Triclinic Pt7Mn4 from first principles

Pt7Mn4 was modelled from Pt7Ni4 (P-1) by replacing Ni by Mn.

r2SCAN: meta-GGA DFT (VASP), gave the structure
PBEsol: plane-wave DFT (VASP), relaxed for itself
PET-OMat-S: machine-learned potential, relaxed for itself

Computing times, on virtual CPUs of a shared Intel Xeon server
Method | k-points | One run
r2SCAN (VASP) | 7×7×4 | not given
PBEsol (VASP) | 7×7×4 | not given
PET-OMat-S | n/a | under 1 s on 1 CPU
PBEsol+DMFT (w2dynamics) | 8×8×6 | 15 min on 16 CPUs
One run is the wall time to compute the 11-atom cell from scratch, at fixed geometry with those k-points, plus any analysis of its bands, orbitals and charges, which differs between methods. DMFT's k-points and times are for primitive cells, which can have fewer atoms, and one run covers its bands and all the iterations of its loop.

r2SCAN tends to overstate a metal's moments. The formation energy's elemental references include antiferromagnetic fcc Mn. The density of states is a broadened average over interpolated bands, and can be 20% or more from the value at the Fermi level itself. Bulk Pt7Mn4 was computed with parallel spins. At its relaxed geometry under PBEsol, one antiparallel start ends about 190 meV per magnetic atom lower, so the moment, gap and stability given are not the ground state's. A review of the runs doubts the density of states, as the average over energy may be far from the value at the Fermi level itself, and can even change the other way.

Formation energy (eV/atom): r2SCAN gives −0.511, PBEsol gives −0.212, PET-OMat-S gives −0.309
Spin moment per atom (μB): r2SCAN gives 1.65, PBEsol gives 1.49
Volume per atom (Å³): r2SCAN gives 15.14, PBEsol gives 14.49, PET-OMat-S gives 15.14
Bulk modulus (GPa): PET-OMat-S gives 153
Density of states within 0.4 eV of E_F (states/eV per atom): r2SCAN gives 0.57, PBEsol gives 0.89

It has no band gap in r2SCAN, and the states at the Fermi level are mainly Pt d. Dynamical mean-field theory (PBEsol+DMFT in w2dynamics; U = 6 eV and J = 0.76 eV on Mn d) describes the paramagnet at 600 K. Such results depend on U and J. The paramagnet is a bad metal, in which d electrons of Mn scatter too strongly to form quasiparticles, so it has no mass enhancement. It has unscreened d moments of up to 4.0 μB.

At 0 K, PET-OMat-S finds no imaginary vibration in a supercell of 44 atoms.

The crystal is triclinic, P-1 (No. 2), with a = 4.764 Å, b = 4.841 Å, c = 7.351 Å, α = 83.9°, β = 89.9°, γ = 81.2°. Its sites are Mn 2i (0.096, 0.453, 0.185), 2i (0.200, 0.898, 0.371); Pt 1a (0, 0, 0), 2i (0.266, 0.355, 0.545), 2i (0.649, 0.183, 0.273), 2i (0.547, 0.729, 0.090).